Ti3Pb (I4/mmm)

Ti3Pb was modelled from Ti3In (I4/mmm) by replacing In by Pb.

How was it computed?
We optimised the atoms and lattice with plane-wave r2SCAN in VASP, keeping the symmetry. We then ran RPA@r2SCAN (VASP) on the result. For comparison we relaxed it with PBEsol (VASP) and the machine-learned potential PET-OMAD-S.

Computing times, on virtual CPUs of a shared Intel Xeon server
Method | k-points | One run
r2SCAN (VASP) | 13×13×13 | not given
r2SCAN (GPAW) | 13×13×13 | 3.4 min on 8 CPUs
PBEsol (VASP) | 13×13×13 | not given
LAK (VASP) | 13×13×13 | not given
MS-PBEl (VASP) | 13×13×13 | not given
RPA@r2SCAN (VASP) | n/a | not given
PET-OMAD-S | n/a | under 1 s on 1 CPU
One run is the wall time to compute the 4-atom cell from scratch, at fixed geometry with those k-points, plus any analysis of its bands, orbitals and charges, which differs between methods. The RPA's time for a cell covers about twenty starts of its program, on the primitive cell and several k-meshes, which count as one run.

The RPA's numerical error is about 5 meV per atom in a crystal with a clear gap and 15 in one without, or at times three times that, so it doesn't resolve smaller differences. The Fermi velocity is from interpolated bands, which at times puts it 10 to 20% too low. The density of states is a broadened average over interpolated bands, and can be 20% or more from the value at the Fermi level itself.

Where are the atoms?
The crystal is tetragonal (I4/mmm). Its primitive cell in extended XYZ format, in Å:
4
Lattice="-2.0418 2.0418 4.4457 2.0418 -2.0418 4.4457 2.0418 2.0418 -4.4457" pbc="T T T"
Ti 0 0 0
Ti 0 2.042 2.223
Ti 2.042 0 2.223
Pb 0 0 4.446

What does the calculation predict?
Property | Method and value
Formation energy (eV/atom) | r2SCAN gives −0.113, PBEsol gives −0.096, RPA@r2SCAN gives −0.114, PET-OMAD-S gives −0.125
Volume per atom (Å³) | r2SCAN gives 18.53, PBEsol gives 17.97, PET-OMAD-S gives 17.98
Bulk modulus (GPa) | PET-OMAD-S gives 109
Density of states at E_F (states/eV per atom) | r2SCAN gives 1.15, PBEsol gives 1.24
Mean Fermi velocity (10⁵ m/s) | r2SCAN gives 2.4, PBEsol gives 2.3

It has no band gap in r2SCAN, and the states at the Fermi level are mainly Ti d.

What is known of its stability?
At 0 K, PET-OMAD-S finds no imaginary vibration in a supercell of 32 atoms.